Relaxed structures: CaLaS2

In CaLaS2, every La atom was replaced by Y or Lu. Each began in the structure of CaLaS2, and the atoms and the lattice relaxed within its symmetry.

CaLaS2 (P4/mmm), relaxed in LDA (GPAW):
{"group": "P4/mmm", "cell": {"a": 4.023, "c": 5.694}, "sites": [["Ca", "1a", 0, 0, 0], ["La", "1d", 0.5, 0.5, 0.5], ["S", "1b", 0, 0, 0.5], ["S", "1c", 0.5, 0.5, 0]]}

CaLaS2 (P4/mmm), relaxed in vdW-DF3-opt2 (Quantum ESPRESSO):
{"group": "P4/mmm", "cell": {"a": 4.078, "c": 5.772}, "sites": [["Ca", "1a", 0, 0, 0], ["La", "1d", 0.5, 0.5, 0.5], ["S", "1b", 0, 0, 0.5], ["S", "1c", 0.5, 0.5, 0]]}

CaLaS2 (P4/mmm), relaxed in LAK (VASP):
{"group": "P4/mmm", "cell": {"a": 4.142, "c": 5.871}, "sites": [["Ca", "1a", 0, 0, 0], ["La", "1d", 0.5, 0.5, 0.5], ["S", "1b", 0, 0, 0.5], ["S", "1c", 0.5, 0.5, 0]]}

CaLaS2 (P4/mmm), relaxed in WC (SIESTA):
{"group": "P4/mmm", "cell": {"a": 4.068, "c": 5.762}, "sites": [["Ca", "1a", 0, 0, 0], ["La", "1d", 0.5, 0.5, 0.5], ["S", "1b", 0, 0, 0.5], ["S", "1c", 0.5, 0.5, 0]]}

CaYS2 (P4/mmm), relaxed in LDA (GPAW):
{"group": "P4/mmm", "cell": {"a": 3.867, "c": 5.462}, "sites": [["Ca", "1a", 0, 0, 0], ["S", "1b", 0, 0, 0.5], ["S", "1c", 0.5, 0.5, 0], ["Y", "1d", 0.5, 0.5, 0.5]]}

CaYS2 (P4/mmm), relaxed in vdW-DF3-opt2 (Quantum ESPRESSO):
{"group": "P4/mmm", "cell": {"a": 3.924, "c": 5.542}, "sites": [["Ca", "1a", 0, 0, 0], ["S", "1b", 0, 0, 0.5], ["S", "1c", 0.5, 0.5, 0], ["Y", "1d", 0.5, 0.5, 0.5]]}

CaYS2 (P4/mmm), relaxed in LAK (VASP):
{"group": "P4/mmm", "cell": {"a": 3.982, "c": 5.631}, "sites": [["Ca", "1a", 0, 0, 0], ["S", "1b", 0, 0, 0.5], ["S", "1c", 0.5, 0.5, 0], ["Y", "1d", 0.5, 0.5, 0.5]]}

CaYS2 (P4/mmm), relaxed in WC (SIESTA):
{"group": "P4/mmm", "cell": {"a": 3.912, "c": 5.524}, "sites": [["Ca", "1a", 0, 0, 0], ["S", "1b", 0, 0, 0.5], ["S", "1c", 0.5, 0.5, 0], ["Y", "1d", 0.5, 0.5, 0.5]]}

CaLuS2 (P4/mmm), relaxed in r2SCAN (VASP):
{"group": "P4/mmm", "cell": {"a": 3.895, "c": 5.495}, "sites": [["Ca", "1a", 0, 0, 0], ["Lu", "1d", 0.5, 0.5, 0.5], ["S", "1b", 0, 0, 0.5], ["S", "1c", 0.5, 0.5, 0]]}

CaLuS2 (P4/mmm), relaxed in PBEsol (VASP):
{"group": "P4/mmm", "cell": {"a": 3.85, "c": 5.428}, "sites": [["Ca", "1a", 0, 0, 0], ["Lu", "1d", 0.5, 0.5, 0.5], ["S", "1b", 0, 0, 0.5], ["S", "1c", 0.5, 0.5, 0]]}

CaLuS2 (P4/mmm), relaxed in LDA (GPAW):
{"group": "P4/mmm", "cell": {"a": 3.809, "c": 5.373}, "sites": [["Ca", "1a", 0, 0, 0], ["Lu", "1d", 0.5, 0.5, 0.5], ["S", "1b", 0, 0, 0.5], ["S", "1c", 0.5, 0.5, 0]]}

CaLuS2 (P4/mmm), relaxed in LAK (VASP):
{"group": "P4/mmm", "cell": {"a": 3.916, "c": 5.526}, "sites": [["Ca", "1a", 0, 0, 0], ["Lu", "1d", 0.5, 0.5, 0.5], ["S", "1b", 0, 0, 0.5], ["S", "1c", 0.5, 0.5, 0]]}

CaLuS2 (P4/mmm), relaxed in WC (SIESTA):
{"group": "P4/mmm", "cell": {"a": 3.855, "c": 5.436}, "sites": [["Ca", "1a", 0, 0, 0], ["Lu", "1d", 0.5, 0.5, 0.5], ["S", "1b", 0, 0, 0.5], ["S", "1c", 0.5, 0.5, 0]]}

CaLuS2 (P4/mmm), held on the lattice of CaLaS2, relaxed in r2SCAN (VASP):
{"group": "P4/mmm", "cell": {"a": 4.105, "c": 5.816}, "sites": [["Ca", "1a", 0, 0, 0], ["Lu", "1d", 0.5, 0.5, 0.5], ["S", "1b", 0, 0, 0.5], ["S", "1c", 0.5, 0.5, 0]]}

CaLuS2 (P4/mmm), held on the lattice of CaLaS2, relaxed in PBEsol (VASP):
{"group": "P4/mmm", "cell": {"a": 4.054, "c": 5.739}, "sites": [["Ca", "1a", 0, 0, 0], ["Lu", "1d", 0.5, 0.5, 0.5], ["S", "1b", 0, 0, 0.5], ["S", "1c", 0.5, 0.5, 0]]}

CaLuS2 (P4/mmm), held on the lattice of CaLaS2, relaxed in LDA (GPAW):
{"group": "P4/mmm", "cell": {"a": 4.023, "c": 5.695}, "sites": [["Ca", "1a", 0, 0, 0], ["Lu", "1d", 0.5, 0.5, 0.5], ["S", "1b", 0, 0, 0.5], ["S", "1c", 0.5, 0.5, 0]]}

CaLuS2 (P4/mmm), held on the lattice of CaLaS2, relaxed in LAK (VASP):
{"group": "P4/mmm", "cell": {"a": 4.142, "c": 5.871}, "sites": [["Ca", "1a", 0, 0, 0], ["Lu", "1d", 0.5, 0.5, 0.5], ["S", "1b", 0, 0, 0.5], ["S", "1c", 0.5, 0.5, 0]]}

CaLuS2 (P4/mmm), held on the lattice of CaLaS2, relaxed in WC (SIESTA):
{"group": "P4/mmm", "cell": {"a": 4.068, "c": 5.762}, "sites": [["Ca", "1a", 0, 0, 0], ["Lu", "1d", 0.5, 0.5, 0.5], ["S", "1b", 0, 0, 0.5], ["S", "1c", 0.5, 0.5, 0]]}
